Relaxed structures from a DFT study of interstitial H in Al2O3 (R-3c)

They can include metastable forms and reference structures, such as a clean host or a free molecule. Learned potentials proposed many of the starting structures, and made any amorphous part.

A periodic cell (Al32HO48, charge +1), relaxed in r2SCAN:
81
Lattice="-4.7595 -8.2436 0 -9.5189 0 0 -4.7595 -2.7479 -8.6638" pbc="T T T"
Al -11.883 -4.119 -8.455
Al -14.284 -8.235 -8.411
Al -9.534 -8.236 -8.415
Al -7.167 -4.129 -8.432
O -13.379 -9.606 -7.569
O -8.612 -9.618 -7.562
O -11.182 -8.356 -7.566
O -15.939 -8.335 -7.582
O -8.797 -6.754 -7.573
O -13.556 -6.73 -7.566
O -10.989 -5.487 -7.574
O -6.208 -5.469 -7.566
O -8.802 -4.234 -7.574
O -11.17 -2.629 -7.584
O -6.479 -2.628 -7.597
O -13.507 -4.162 -7.497
Al -4.9 -2.685 -6.794
Al -11.9 -6.86 -6.73
Al -7.147 -6.845 -6.731
Al -9.522 -2.754 -6.731
Al -16.615 -9.553 -6.299
Al -11.945 -9.594 -6.248
Al -14.288 -5.5 -6.229
Al -9.527 -5.498 -6.25
H -12.687 -3.493 -6.249
O -12.705 -2.832 -5.476
O -10.242 -9.752 -5.422
O -15.013 -9.728 -5.409
O -12.642 -8.122 -5.401
O -7.871 -8.146 -5.413
O -15.209 -6.869 -5.404
O -10.448 -6.874 -5.407
O -12.625 -5.592 -5.388
O -7.873 -5.612 -5.411
O -10.248 -4.022 -5.39
O -5.485 -3.986 -5.407
O -8.067 -2.745 -5.406
Al -14.292 -8.242 -4.556
Al -9.519 -8.25 -4.575
Al -7.163 -4.131 -4.563
Al -11.829 -4.196 -4.447
Al -11.905 -6.898 -4.078
Al -7.144 -6.874 -4.08
Al -9.515 -2.744 -4.08
Al -4.823 -2.78 -4.045
O -10.975 -8.267 -3.251
O -4.023 -1.303 -3.289
O -6.226 -8.25 -3.24
O -13.555 -6.984 -3.236
O -8.793 -6.997 -3.244
O -11.173 -5.416 -3.209
O -6.418 -5.382 -3.244
O -8.609 -4.129 -3.236
O -3.837 -4.122 -3.241
O -11.167 -2.874 -3.229
O -6.443 -2.866 -3.231
O -8.8 -1.261 -3.24
Al -9.515 -5.511 -2.39
Al -4.771 -5.503 -2.396
Al -7.157 -1.373 -2.405
Al -2.387 -1.38 -2.406
Al -14.292 -8.243 -1.916
Al -9.531 -8.247 -1.925
Al -11.908 -4.126 -1.871
Al -7.154 -4.121 -1.91
O -12.634 -8.356 -1.079
O -7.885 -8.366 -1.094
O -10.254 -6.763 -1.076
O -5.503 -6.762 -1.068
O -12.836 -5.498 -1.069
O -8.073 -5.493 -1.073
O -10.256 -4.239 -1.063
O -5.499 -4.234 -1.076
O -7.886 -2.629 -1.06
O -3.117 -2.639 -1.07
O -10.44 -1.374 -1.058
O -5.685 -1.382 -1.089
Al -11.906 -6.871 -0.255
Al -7.165 -6.87 -0.247
Al -9.534 -2.76 -0.236
Al -4.771 -2.752 -0.23

A periodic cell (Al32HO48, charge -1), relaxed in r2SCAN:
81
Lattice="-4.7595 -8.2436 0 -9.5189 0 0 -4.7595 -2.7479 -8.6638" pbc="T T T"
Al -14.274 -8.221 -8.429
Al -9.504 -8.226 -8.429
Al -7.134 -4.111 -8.43
Al -11.894 -4.102 -8.165
O -13.343 -9.59 -7.575
O -8.587 -9.597 -7.583
O -15.919 -8.304 -7.585
O -11.155 -8.349 -7.575
O -8.755 -6.759 -7.585
O -13.546 -6.741 -7.581
O -10.906 -5.609 -7.629
O -6.238 -5.494 -7.585
O -13.691 -4.205 -7.634
O -8.779 -4.222 -7.581
O -6.416 -2.619 -7.576
O -11.079 -2.498 -7.628
Al -11.899 -6.879 -6.72
Al -7.131 -6.853 -6.736
Al -9.484 -2.727 -6.721
Al -4.77 -2.71 -6.721
H -11.899 -4.104 -6.494
Al -16.64 -9.576 -6.263
Al -14.298 -5.486 -6.266
Al -9.494 -5.5 -6.266
Al -11.892 -9.6 -6.249
O -14.995 -9.712 -5.402
O -10.269 -9.694 -5.401
O -12.622 -8.149 -5.4
O -7.868 -8.104 -5.41
O -15.199 -6.865 -5.409
O -10.435 -6.858 -5.404
O -12.701 -5.712 -5.357
O -7.848 -5.59 -5.411
O -10.096 -4.005 -5.353
O -5.484 -3.989 -5.404
O -8.025 -2.717 -5.401
O -12.878 -2.597 -5.355
Al -11.895 -4.105 -4.823
Al -14.266 -8.232 -4.555
Al -9.517 -8.228 -4.557
Al -7.129 -4.099 -4.558
Al -11.898 -6.858 -4.062
Al -7.131 -6.852 -4.091
Al -9.503 -2.735 -4.062
Al -4.754 -2.719 -4.063
O -11.151 -5.369 -3.273
O -3.835 -4.114 -3.279
O -11.167 -2.832 -3.274
O -10.979 -8.226 -3.217
O -6.216 -8.225 -3.246
O -13.549 -6.987 -3.22
O -8.778 -6.96 -3.247
O -6.4 -5.372 -3.247
O -8.566 -4.1 -3.222
O -6.399 -2.834 -3.219
O -8.777 -1.253 -3.217
O -4.038 -1.227 -3.222
Al -9.515 -5.475 -2.417
Al -4.745 -5.478 -2.417
Al -2.375 -1.363 -2.416
Al -7.132 -1.358 -2.309
Al -11.891 -4.105 -2.014
Al -14.267 -8.231 -1.904
Al -9.519 -8.228 -1.905
Al -7.13 -4.1 -1.906
O -7.864 -8.333 -1.075
O -10.232 -6.719 -1.099
O -5.484 -6.746 -1.075
O -12.804 -5.478 -1.104
O -8.047 -5.48 -1.075
O -10.245 -4.209 -1.104
O -5.466 -4.235 -1.1
O -3.105 -2.629 -1.104
O -10.457 -1.361 -1.1
O -12.629 -8.338 -1.044
O -7.857 -2.629 -1.047
O -5.667 -1.349 -1.046
Al -11.882 -6.845 -0.256
Al -9.522 -2.728 -0.26
Al -4.751 -2.742 -0.259
Al -7.132 -6.854 -0.231

A periodic cell (Al32HO48, atomic moments summing to 0.7 μB), relaxed in r2SCAN:
81
Lattice="-4.7595 -8.2436 0 -9.5189 0 0 -4.7595 -2.7479 -8.6638" pbc="T T T"
Al -14.295 -8.234 -8.412
Al -9.535 -8.238 -8.413
Al -11.916 -4.114 -8.407
Al -7.16 -4.116 -8.412
O -13.372 -9.606 -7.569
O -8.612 -9.611 -7.571
O -11.184 -8.353 -7.569
O -15.946 -8.341 -7.57
O -8.801 -6.758 -7.571
O -13.568 -6.748 -7.569
O -10.979 -5.533 -7.597
O -6.243 -5.492 -7.572
O -13.612 -4.218 -7.598
O -8.811 -4.23 -7.568
O -11.158 -2.594 -7.595
O -6.432 -2.631 -7.569
Al -11.919 -6.877 -6.725
Al -7.156 -6.863 -6.73
Al -9.522 -2.737 -6.724
Al -4.788 -2.73 -6.725
H -11.914 -4.12 -6.488
Al -16.673 -9.597 -6.248
Al -11.917 -9.611 -6.244
Al -14.309 -5.494 -6.246
Al -9.525 -5.5 -6.248
O -15.025 -9.727 -5.401
O -10.274 -9.717 -5.401
O -12.646 -8.134 -5.401
O -7.888 -8.12 -5.404
O -15.22 -6.867 -5.403
O -10.461 -6.862 -5.403
O -12.674 -5.636 -5.377
O -7.88 -5.6 -5.404
O -10.219 -4.012 -5.375
O -5.503 -4.001 -5.403
O -12.856 -2.695 -5.375
O -8.07 -2.739 -5.4
Al -14.297 -8.239 -4.56
Al -9.537 -8.235 -4.56
Al -11.916 -4.115 -4.566
Al -7.155 -4.116 -4.559
Al -11.917 -6.868 -4.07
Al -7.157 -6.863 -4.079
Al -9.53 -2.74 -4.069
Al -4.781 -2.736 -4.071
O -10.994 -8.237 -3.233
O -6.237 -8.237 -3.239
O -13.569 -6.981 -3.231
O -8.806 -6.973 -3.238
O -11.186 -5.378 -3.238
O -6.425 -5.379 -3.239
O -8.608 -4.114 -3.231
O -3.854 -4.114 -3.241
O -11.186 -2.854 -3.239
O -6.427 -2.851 -3.233
O -8.807 -1.256 -3.233
O -4.053 -1.25 -3.23
Al -9.534 -5.489 -2.397
Al -4.776 -5.49 -2.398
Al -7.157 -1.367 -2.392
Al -2.398 -1.367 -2.399
Al -14.297 -8.238 -1.91
Al -9.537 -8.236 -1.909
Al -11.915 -4.115 -1.917
Al -7.155 -4.115 -1.91
O -12.644 -8.349 -1.069
O -7.888 -8.347 -1.069
O -5.507 -6.754 -1.07
O -10.263 -6.745 -1.078
O -12.836 -5.49 -1.076
O -8.076 -5.489 -1.07
O -10.266 -4.226 -1.073
O -5.502 -4.232 -1.079
O -7.887 -2.629 -1.07
O -3.127 -2.631 -1.075
O -10.465 -1.369 -1.078
O -5.699 -1.369 -1.068
Al -11.914 -6.857 -0.239
Al -7.158 -6.864 -0.229
Al -9.543 -2.741 -0.236
Al -4.773 -2.748 -0.238

A periodic cell (Al32HO48, charge +1), relaxed in r2SCAN:
81
Lattice="-4.7595 -8.2436 0 -9.5189 0 0 -4.7595 -2.7479 -8.6638" pbc="T T T"
Al -14.27 -8.234 -8.448
Al -9.522 -8.242 -8.442
Al -11.897 -4.12 -8.432
Al -7.154 -4.127 -8.428
O -13.365 -9.611 -7.599
O -8.593 -9.628 -7.587
O -11.168 -8.362 -7.593
O -15.928 -8.328 -7.629
O -8.789 -6.76 -7.599
O -13.549 -6.745 -7.596
O -10.979 -5.495 -7.594
O -6.208 -5.477 -7.587
O -8.795 -4.238 -7.595
O -11.163 -2.622 -7.607
O -6.443 -2.632 -7.604
O -13.531 -4.194 -7.548
Al -11.896 -6.874 -6.759
Al -7.137 -6.846 -6.758
Al -9.512 -2.755 -6.758
Al -4.832 -2.728 -6.801
Al -16.597 -9.546 -6.388
Al -11.916 -9.612 -6.272
Al -14.272 -5.493 -6.266
Al -9.52 -5.506 -6.28
O -10.227 -9.757 -5.434
O -15.005 -9.724 -5.446
O -12.628 -8.138 -5.426
O -7.857 -8.15 -5.448
O -15.198 -6.868 -5.432
O -10.44 -6.88 -5.431
O -12.624 -5.62 -5.429
O -7.868 -5.617 -5.437
O -10.242 -4.024 -5.424
O -5.464 -3.986 -5.421
O -8.059 -2.753 -5.43
O -12.671 -2.693 -5.331
Al -14.282 -8.245 -4.587
Al -9.51 -8.249 -4.602
Al -7.162 -4.141 -4.588
Al -11.841 -4.238 -4.548
H -12.367 -2.175 -4.532
Al -11.899 -6.913 -4.104
Al -7.134 -6.877 -4.109
Al -4.854 -2.783 -4.052
Al -9.51 -2.745 -4.11
O -10.967 -8.273 -3.27
O -6.224 -8.251 -3.262
O -13.549 -6.988 -3.264
O -8.787 -7.002 -3.273
O -11.171 -5.409 -3.254
O -6.413 -5.383 -3.272
O -8.611 -4.131 -3.266
O -3.837 -4.125 -3.275
O -11.18 -2.846 -3.273
O -8.797 -1.265 -3.263
O -4.008 -1.305 -3.289
O -6.452 -2.868 -3.247
Al -9.513 -5.51 -2.425
Al -4.766 -5.504 -2.423
Al -7.157 -1.375 -2.407
Al -2.368 -1.361 -2.368
Al -14.284 -8.242 -1.944
Al -9.526 -8.247 -1.943
Al -11.907 -4.122 -1.919
Al -7.153 -4.123 -1.93
O -12.631 -8.359 -1.104
O -7.879 -8.362 -1.101
O -10.247 -6.759 -1.111
O -5.493 -6.763 -1.095
O -12.828 -5.5 -1.103
O -8.066 -5.499 -1.101
O -10.251 -4.229 -1.106
O -5.494 -4.236 -1.104
O -7.879 -2.632 -1.082
O -3.11 -2.638 -1.091
O -10.439 -1.369 -1.083
O -5.681 -1.379 -1.104
Al -11.897 -6.875 -0.305
Al -7.149 -6.87 -0.262
Al -4.769 -2.752 -0.256
Al -9.525 -2.75 -0.253

A periodic cell (Al32HO48, charge +1), relaxed in r2SCAN:
81
Lattice="-4.7595 -8.2436 0 -9.5189 0 0 -4.7595 -2.7479 -8.6638" pbc="T T T"
Al -11.886 -4.115 -8.476
Al -14.29 -8.262 -8.421
Al -9.522 -8.266 -8.433
Al -7.161 -4.129 -8.419
O -13.363 -9.625 -7.571
O -8.605 -9.633 -7.578
O -15.942 -8.367 -7.58
O -11.168 -8.393 -7.59
O -13.568 -6.762 -7.571
O -8.826 -6.773 -7.574
O -11.015 -5.507 -7.568
O -6.25 -5.517 -7.588
O -13.526 -4.24 -7.56
O -8.811 -4.248 -7.568
O -11.179 -2.651 -7.58
O -6.419 -2.655 -7.577
Al -11.894 -6.949 -6.784
Al -7.19 -6.904 -6.738
Al -9.531 -2.755 -6.735
Al -4.774 -2.741 -6.732
Al -16.664 -9.63 -6.254
Al -11.913 -9.64 -6.255
Al -14.436 -5.525 -6.287
H -12.526 -4.842 -6.335
Al -9.537 -5.497 -6.241
O -12.668 -5.45 -5.539
O -15.014 -9.736 -5.408
O -10.261 -9.739 -5.411
O -12.631 -8.097 -5.417
O -7.884 -8.146 -5.416
O -15.228 -6.889 -5.409
O -10.485 -6.869 -5.403
O -7.885 -5.622 -5.411
O -10.273 -4.014 -5.397
O -5.514 -4.023 -5.42
O -12.822 -2.754 -5.399
O -8.075 -2.755 -5.405
Al -9.515 -8.263 -4.571
Al -14.288 -8.246 -4.571
Al -7.158 -4.135 -4.562
Al -11.872 -4.049 -4.46
Al -7.152 -6.88 -4.079
Al -4.774 -2.756 -4.084
Al -9.507 -2.742 -4.084
Al -11.85 -6.938 -4.031
O -13.532 -6.955 -3.291
O -11.191 -5.396 -3.26
O -8.786 -1.252 -3.252
O -10.964 -8.285 -3.236
O -6.214 -8.249 -3.243
O -8.804 -6.993 -3.249
O -6.417 -5.395 -3.248
O -8.608 -4.131 -3.243
O -3.837 -4.121 -3.241
O -11.154 -2.854 -3.215
O -6.418 -2.874 -3.248
O -4.029 -1.275 -3.245
Al -9.524 -5.508 -2.402
Al -4.765 -5.501 -2.41
Al -7.144 -1.401 -2.412
Al -2.384 -1.373 -2.392
Al -14.286 -8.257 -1.92
Al -9.519 -8.259 -1.916
Al -11.912 -4.13 -1.876
Al -7.144 -4.14 -1.923
O -12.63 -8.362 -1.093
O -7.873 -8.368 -1.077
O -10.259 -6.773 -1.084
O -5.488 -6.772 -1.093
O -12.828 -5.508 -1.076
O -8.067 -5.507 -1.077
O -10.257 -4.253 -1.079
O -5.497 -4.247 -1.079
O -7.876 -2.647 -1.086
O -3.118 -2.645 -1.067
O -10.438 -1.384 -1.067
O -5.684 -1.393 -1.081
Al -9.521 -2.77 -0.258
Al -11.905 -6.88 -0.235
Al -7.142 -6.887 -0.247
Al -4.768 -2.765 -0.234

A periodic cell (Al76HO114, charge +1), relaxed in r2SCAN:
191
Lattice="7.1392 9.6176 4.3319 11.8987 -1.3739 -4.3319 -4.7595 10.9915 -4.3319" pbc="T T T"
O 5.43 9.735 -7.606
O 8.056 10.991 -7.576
O 7.914 8.203 -7.516
Al 7.01 9.68 -6.806
H 8.765 8.883 -6.251
Al 4.722 11.009 -6.259
Al 9.577 11.061 -6.313
Al 7.137 6.869 -6.243
O 8.73 9.539 -5.487
O 8.785 4.244 -5.418
O 6.219 5.502 -5.413
O 10.974 5.499 -5.414
O 4.034 6.761 -5.425
O 8.8 6.778 -5.398
O 11.18 8.344 -5.401
O 1.652 8.354 -5.419
O 6.424 8.383 -5.417
O 3.837 9.62 -5.418
O 1.649 10.88 -5.415
O 6.425 10.857 -5.432
O 11.177 10.885 -5.42
O 4.027 12.48 -5.41
O 8.795 12.463 -5.424
O 6.218 13.73 -5.418
O 10.976 13.737 -5.421
O 8.789 14.994 -5.416
Al 7.134 4.122 -4.571
Al 11.901 4.123 -4.577
Al 0.006 8.239 -4.577
Al 4.743 8.239 -4.574
Al 2.375 12.365 -4.57
Al 7.144 12.357 -4.582
Al 11.907 12.371 -4.572
Al 9.514 16.482 -4.576
Al 9.602 8.17 -4.452
Al 11.894 1.383 -4.101
Al 4.757 5.496 -4.092
Al 9.518 5.468 -4.087
Al -2.356 9.62 -4.136
Al 2.376 9.619 -4.092
Al 7.088 9.588 -4.056
Al 11.916 9.624 -4.09
Al 4.763 13.736 -4.088
Al 9.526 13.737 -4.093
Al 11.878 17.852 -4.111
O 8.047 0.007 -3.251
O 7.867 2.861 -3.251
O 12.628 2.86 -3.252
O 5.681 4.126 -3.251
O 3.107 5.386 -3.255
O 0.725 6.981 -3.251
O 5.493 6.987 -3.258
O 3.297 8.242 -3.253
O 8.072 8.246 -3.25
O -1.46 8.254 -3.251
O 0.727 9.506 -3.251
O -1.641 11.11 -3.259
O 7.887 11.063 -3.294
O 12.63 11.108 -3.25
O 5.69 12.348 -3.26
O 0.92 12.37 -3.251
O 10.443 12.361 -3.255
O -1.652 13.644 -3.266
O 7.872 13.61 -3.257
O 12.631 13.635 -3.251
O 10.253 15.225 -3.255
O 10.241 17.747 -3.254
O 10.246 1.255 -3.246
O 10.443 4.111 -3.248
O 7.869 5.385 -3.248
O 12.629 5.379 -3.249
O 10.252 6.95 -3.215
O 12.82 8.24 -3.246
O 5.469 9.505 -3.244
O 10.262 9.491 -3.239
O 3.105 11.103 -3.25
O 3.111 13.627 -3.249
O 5.49 15.219 -3.247
O 15.009 15.254 -3.246
O 8.061 16.48 -3.25
O 12.838 16.511 -3.245
Al 9.516 2.746 -2.408
Al 4.757 2.753 -2.413
Al 14.277 2.769 -2.413
Al -2.372 6.876 -2.408
Al 2.377 6.868 -2.411
Al 7.138 6.865 -2.401
Al 11.913 6.859 -2.392
Al 0.013 10.989 -2.408
Al 4.749 10.995 -2.401
Al 9.526 10.986 -2.408
Al 14.278 10.995 -2.408
Al 2.382 15.112 -2.408
Al 7.141 15.105 -2.41
Al 11.902 15.118 -2.41
Al 9.512 19.233 -2.411
Al 4.762 0.001 -1.931
Al 2.378 4.125 -1.932
Al 7.14 4.12 -1.925
Al 11.896 4.118 -1.924
Al 0.006 8.241 -1.929
Al 4.753 8.241 -1.923
Al 9.521 8.242 -1.875
Al 14.276 8.246 -1.93
Al 2.379 12.369 -1.925
Al 7.135 12.365 -1.93
Al 11.898 12.369 -1.926
Al 16.656 12.373 -1.929
Al 0 16.486 -1.931
Al 4.758 16.488 -1.924
Al 9.516 16.485 -1.929
O 4.031 1.487 -1.091
O 1.455 2.748 -1.089
O 6.217 2.748 -1.085
O -0.733 4.012 -1.085
O 4.03 4.013 -1.089
O 8.793 4.006 -1.083
O 1.65 5.607 -1.087
O 6.411 5.607 -1.085
O 11.172 5.6 -1.075
O 15.93 5.605 -1.085
O 3.837 6.869 -1.087
O 8.596 6.866 -1.075
O 13.357 6.868 -1.084
O 1.653 8.132 -1.085
O 6.41 8.135 -1.09
O 11.174 8.127 -1.073
O 15.925 8.131 -1.095
O 4.031 9.729 -1.082
O 8.785 9.73 -1.081
O 13.548 9.732 -1.086
O 1.458 10.992 -1.084
O 6.22 10.988 -1.093
O 10.976 10.991 -1.087
O 15.731 11 -1.088
O 8.786 12.248 -1.097
O 4.031 12.256 -1.086
O 13.546 12.257 -1.083
O 6.407 13.849 -1.088
O 1.655 13.855 -1.084
O 11.17 13.855 -1.087
O 3.836 15.12 -1.078
O 8.596 15.11 -1.089
O 1.648 16.376 -1.084
O 6.408 16.375 -1.085
O 4.023 17.983 -1.075
O 6.22 19.232 -1.092
Al 2.38 1.377 -0.272
Al 16.64 9.626 -0.257
Al 2.37 17.85 -0.252
Al 4.758 5.497 -0.247
Al 9.52 5.487 -0.236
Al 2.381 9.617 -0.242
Al 7.134 9.618 -0.239
Al 11.901 9.62 -0.242
Al 4.758 13.741 -0.243
Al 9.517 13.737 -0.248
Al 4.765 2.754 0.229
Al 2.378 6.872 0.235
Al 7.136 6.868 0.241
Al 11.899 6.865 0.248
Al 4.756 10.995 0.241
Al 9.517 10.994 0.238
Al 14.27 10.997 0.239
Al 2.384 15.119 0.243
Al 7.14 15.113 0.237
O 5.49 4.236 1.079
O 3.304 5.502 1.079
O 8.06 5.498 1.087
O 5.489 6.76 1.083
O 10.245 6.756 1.085
O 3.106 8.355 1.077
O 7.866 8.354 1.081
O 12.625 8.354 1.082
O 5.678 9.619 1.082
O 10.439 9.62 1.078
O 3.107 10.883 1.081
O 7.866 10.883 1.08
O 12.622 10.883 1.08
O 5.486 12.48 1.081
O 10.244 12.478 1.077
O 3.301 13.747 1.085
O 8.059 13.737 1.077
O 5.488 15.006 1.08
Al 4.754 8.245 1.915
Al 9.518 8.247 1.907
Al 7.136 12.368 1.92
Al 7.136 9.621 2.398
O 8.789 9.508 3.242
O 6.225 8.249 3.26
O 6.405 11.101 3.252

A periodic cell (Al76HO114, charge -1), relaxed in r2SCAN:
191
Lattice="7.1392 9.6176 4.3319 11.8987 -1.3739 -4.3319 -4.7595 10.9915 -4.3319" pbc="T T T"
O 7.872 8.109 -7.578
O 5.483 9.722 -7.581
O 8.129 10.861 -7.63
Al 7.135 9.584 -6.726
H 7.138 12.366 -6.498
Al 7.143 6.847 -6.257
Al 4.728 10.979 -6.27
Al 9.546 10.97 -6.27
O 8.788 4.23 -5.414
O 6.215 5.483 -5.415
O 10.978 5.496 -5.417
O 4.03 6.754 -5.415
O 8.795 6.754 -5.414
O 1.644 8.346 -5.418
O 6.414 8.308 -5.41
O 11.177 8.35 -5.411
O 3.82 9.602 -5.418
O 8.6 9.609 -5.415
O 6.331 10.756 -5.365
O 1.643 10.877 -5.41
O 11.192 10.872 -5.418
O 4.022 12.479 -5.415
O 8.937 12.47 -5.365
O 11.015 13.766 -5.409
O 6.15 13.87 -5.365
O 8.795 15.009 -5.414
Al 7.138 12.366 -4.841
Al 7.136 4.117 -4.57
Al 11.908 4.121 -4.587
Al -0.001 8.236 -4.572
Al 4.761 8.237 -4.574
Al 9.521 8.243 -4.571
Al 2.379 12.364 -4.571
Al 11.903 12.37 -4.573
Al 9.519 16.489 -4.571
Al 4.752 5.493 -4.092
Al 9.517 5.496 -4.092
Al -2.374 9.615 -4.09
Al 2.383 9.612 -4.094
Al 7.13 9.619 -4.077
Al 11.902 9.623 -4.094
Al 4.765 13.747 -4.076
Al 9.522 13.731 -4.076
Al 11.899 17.859 -4.093
Al 11.899 1.374 -3.824
O 8.023 -0.027 -3.254
O 10.101 1.269 -3.299
O 12.707 2.983 -3.298
O 3.107 5.381 -3.252
O 7.861 5.389 -3.253
O 12.623 5.432 -3.254
O 0.729 6.978 -3.252
O 3.298 8.237 -3.251
O -1.608 11.083 -3.254
O 7.879 11.097 -3.273
O 12.635 11.103 -3.251
O 5.672 12.358 -3.274
O 7.867 13.641 -3.272
O 12.82 16.479 -3.253
O 7.846 2.867 -3.246
O 5.67 4.123 -3.246
O 10.438 4.13 -3.249
O 5.483 6.973 -3.246
O 10.243 6.985 -3.249
O -1.454 8.241 -3.248
O 8.059 8.243 -3.247
O 12.823 8.256 -3.249
O 0.739 9.498 -3.249
O 5.48 9.484 -3.234
O 10.25 9.509 -3.249
O 3.11 11.1 -3.249
O 0.928 12.368 -3.249
O 10.464 12.37 -3.234
O -1.643 13.626 -3.249
O 3.109 13.63 -3.246
O 12.637 13.628 -3.246
O 5.473 15.243 -3.234
O 10.249 15.224 -3.247
O 15.012 15.214 -3.246
O 8.058 16.488 -3.249
O 10.247 17.744 -3.249
Al 4.752 2.745 -2.406
Al 9.492 2.769 -2.394
Al 14.311 2.761 -2.394
Al -2.373 6.865 -2.406
Al 2.381 6.866 -2.409
Al 7.134 6.872 -2.406
Al 11.895 6.892 -2.407
Al 0.021 10.983 -2.407
Al 4.768 10.993 -2.416
Al 9.513 10.998 -2.416
Al 14.281 10.994 -2.408
Al 2.384 15.116 -2.405
Al 7.136 15.106 -2.416
Al 11.899 15.108 -2.406
Al 9.501 19.221 -2.406
Al 7.14 12.366 -2.012
Al 4.755 -0.003 -1.926
Al 2.371 4.121 -1.915
Al 7.118 4.13 -1.925
Al 11.904 4.156 -1.938
Al 0.005 8.242 -1.926
Al 4.758 8.247 -1.923
Al 9.512 8.248 -1.926
Al 14.278 8.249 -1.926
Al 2.387 12.369 -1.926
Al 11.896 12.363 -1.923
Al 16.663 12.358 -1.916
Al 0.018 16.501 -1.925
Al 4.763 16.486 -1.923
Al 9.518 16.479 -1.926
O 4.03 1.484 -1.085
O 6.212 2.746 -1.082
O 1.468 2.755 -1.059
O -0.74 4.015 -1.058
O 4.029 4.013 -1.082
O 8.747 4.03 -1.077
O 1.659 5.63 -1.098
O 6.4 5.616 -1.083
O 11.165 5.63 -1.086
O 15.93 5.613 -1.083
O 3.841 6.876 -1.081
O 8.593 6.872 -1.083
O 13.357 6.878 -1.079
O 1.656 8.14 -1.086
O 6.41 8.136 -1.08
O 11.165 8.143 -1.086
O 15.928 8.133 -1.085
O 4.032 9.732 -1.08
O 8.788 9.732 -1.082
O 13.54 9.729 -1.086
O 1.469 10.99 -1.086
O 6.221 10.997 -1.098
O 10.973 10.991 -1.08
O 15.712 10.987 -1.098
O 4.034 12.254 -1.082
O 8.784 12.254 -1.097
O 13.542 12.253 -1.08
O 6.413 13.845 -1.097
O 11.167 13.849 -1.08
O 1.655 13.852 -1.083
O 3.841 15.112 -1.08
O 8.595 15.11 -1.082
O 1.663 16.38 -1.083
O 6.412 16.373 -1.08
O 4.035 17.966 -1.081
O 6.222 19.227 -1.086
Al 2.374 1.366 -0.256
Al 16.655 9.626 -0.256
Al 4.756 5.501 -0.238
Al 9.513 5.498 -0.241
Al 2.387 9.621 -0.24
Al 7.137 9.63 -0.24
Al 11.892 9.622 -0.239
Al 4.772 13.735 -0.239
Al 9.509 13.731 -0.239
Al 2.386 17.861 -0.238
Al 4.761 2.749 0.24
Al 2.378 6.876 0.241
Al 7.14 6.877 0.24
Al 11.892 6.87 0.238
Al 4.769 10.999 0.239
Al 9.507 10.996 0.239
Al 14.273 10.987 0.242
Al 2.386 15.109 0.24
Al 7.141 15.101 0.239
O 5.496 4.237 1.079
O 3.32 5.511 1.086
O 8.057 5.504 1.086
O 5.495 6.768 1.086
O 10.243 6.764 1.081
O 3.11 8.36 1.083
O 7.866 8.358 1.08
O 12.615 8.351 1.083
O 5.683 9.621 1.082
O 10.437 9.619 1.08
O 3.112 10.882 1.08
O 7.865 10.886 1.097
O 12.623 10.879 1.084
O 5.495 12.476 1.097
O 10.244 12.476 1.082
O 3.305 13.74 1.08
O 8.058 13.734 1.098
O 5.491 14.999 1.082
Al 9.515 8.245 1.923
Al 4.76 8.251 1.926
Al 7.139 12.365 2.012
Al 7.143 9.626 2.416
O 6.22 8.243 3.249
O 8.806 9.488 3.234
O 6.412 11.09 3.273
